Computed properties of CaAg6Ga2 (P4/mmm)

This crystal was derived from SrAg6Sn2 (P4/mmm) by replacing Sr by Ca, then replacing Sn by Ga.

Method
The geometry is from r2SCAN (our DFT code, 500 eV cutoff) under symmetry constraints. Values from the hybrid HSE06 (our DFT code), PBEsol (our DFT code) and the hybrid HSEsol+SOC (our DFT code) follow a separate relaxation.

Computing times, on virtual CPUs of a shared AMD EPYC server
Method | k-points | One run
r2SCAN (our DFT code) | 7×7×3 | 40 s on 1 CPU
PBEsol (our DFT code) | 7×7×3 | 15 s on 1 CPU
r2SCAN+SOC (our DFT code) | 7×7×3 | 53 s on 2 CPUs
r2SCAN-L (VASP) | 7×7×3 | not given
HSE06 (our DFT code) | 7×7×3 | 34 s on 6 CPUs
HSEsol+SOC (our DFT code) | 7×7×3 | 1.7 min on 16 CPUs
One run is the wall time to compute the 9-atom cell from scratch, at fixed geometry with those k-points, plus any analysis of its bands, orbitals and charges, which differs between methods.

r2SCAN: This metal's shear constants change too much with the k-mesh or smearing to give. HSE06 tends to make a metal's bands too wide and its moments too large, so a GGA is often nearer to measurement. HSEsol+SOC tends to make a metal's bands too wide and its moments too large, so a GGA is often nearer to measurement. HSEsol is HSE06's screened hybrid on PBEsol in place of PBE. The density of states is a broadened average over interpolated bands, and can be 20% or more from the value at the Fermi level itself. A review of the runs doubts the density of states, as the k-mesh, or the interpolation on it, may be too coarse.

Structure
The crystal is tetragonal, P4/mmm (No. 123), with a = 4.196 Å, c = 9.664 Å. Its sites are Ca 1a (0, 0, 0); Ag 1b (0, 0, 1/2), 1d (1/2, 1/2, 1/2), 4i (0, 1/2, 0.291); Ga 2h (1/2, 1/2, 0.129).

Stability
At 0 K, PBEsol finds no imaginary vibration at the zone centre.

Properties
Property | r2SCAN | HSE06 | PBEsol | HSEsol+SOC
Formation energy (eV/atom) | −0.169 | −0.154 | −0.177 | n/a
Volume per atom (Å³) | 18.90 | 19.38 | 18.30 | 18.50
Bulk modulus (GPa) | 82 | 72 | 89 | n/a
Density of states at E_F (states/eV per atom) | 0.28 | 0.25 | 0.29 | 0.24
Highest phonon at Γ (cm⁻¹) | n/a | n/a | 234 | n/a

It has no band gap in r2SCAN. It has none in HSE06 or HSEsol+SOC either. With 9×9×4 k-points in place of 7×7×3, r2SCAN gives a density of states at E_F of 0.32 states/eV per atom.